Computed properties of TiV2SSe5 (P3m1)

TiV2SSe5 was derived from TiPt2SSe5 (P3m1; itself made from PtSe2 by substitution) by replacing Pt by V.

The geometry is from r2SCAN+rVV10 (VASP, 500 eV cutoff) under symmetry constraints. Single-point runs followed with LDA (GPAW). Values from rev-vdW-DF2 (VASP) follow a separate relaxation.

Computing times, on virtual CPUs of a shared Intel Xeon server
Method | k-points | One run
r2SCAN+rVV10 (VASP) | 10×10×2 | not given
rev-vdW-DF2 (VASP) | 10×10×2 | not given
LDA (GPAW) | 10×10×2 | 7.4 min on 2 CPUs
r2SCAN+SOC (VASP) | 10×10×2 | not given
SCAN+rVV10 (VASP) | 10×10×2 | not given
PBEsol+DMFT (w2dynamics) | 12×12×2 | not given
One run is the wall time to compute the 9-atom cell from scratch, at fixed geometry with those k-points, plus any analysis of its bands, orbitals and charges, which differs between methods. DMFT's k-points and times are for primitive cells, which can have fewer atoms, and one run covers its bands and all the iterations of its loop.

r2SCAN+rVV10 tends to overstate a metal's moments. The formation energy's elemental references include the S8 molecule. The density of states is a broadened average over interpolated bands, and can be 20% or more from the value at the Fermi level itself. The spins were started parallel, and another order may lie lower.

data_TiV2SSe5
_symmetry_space_group_name_H-M 'P3m1'
_symmetry_Int_Tables_number 156
_cell_length_a 3.437
_cell_length_b 3.437
_cell_length_c 18.124
_cell_angle_alpha 90
_cell_angle_beta 90
_cell_angle_gamma 120
loop_
_atom_site_label
_atom_site_fract_x
_atom_site_fract_y
_atom_site_fract_z
S1 0 0 0.5871
Ti1 0.3333 0.6667 0.338
Se1 0 0 0.2515
Se2 0.6667 0.3333 0.0824
Se3 0.6667 0.3333 0.4244
Se4 0 0 0.9144
Se5 0.6667 0.3333 0.7453
V1 0.3333 0.6667 0.9983
V2 0.3333 0.6667 0.6586

Property | Method and value
Formation energy (eV/atom) | r2SCAN+rVV10 gives −1.033, rev-vdW-DF2 gives −0.897
Spin moment per atom (μB) | r2SCAN+rVV10 gives 0.23, rev-vdW-DF2 gives 0.17, LDA gives 0.15
Volume per atom (Å³) | r2SCAN+rVV10 gives 20.60, rev-vdW-DF2 gives 19.81
Density of states at E_F (states/eV per atom) | r2SCAN+rVV10 gives 0.44, rev-vdW-DF2 gives 0.50, LDA gives 0.58

It has no band gap in r2SCAN+rVV10, and the states at the Fermi level are mainly V d. The hybrid HSE06 in the program VASP has no result, as it failed a test of convergence. Dynamical mean-field theory (PBEsol+DMFT in w2dynamics; U = 3.7 eV and J = 0.57 eV on Ti d; U = 4.9 eV and J = 0.64 eV on V d; a static U of 3 eV on S p and 3 eV on Se p) describes the paramagnet at 600 K. Such results depend on U and J, and some true Mott insulators stay metals. The paramagnet is a Fermi liquid. It has a mass enhancement of 1.7 and unscreened d moments of up to 0.8 μB.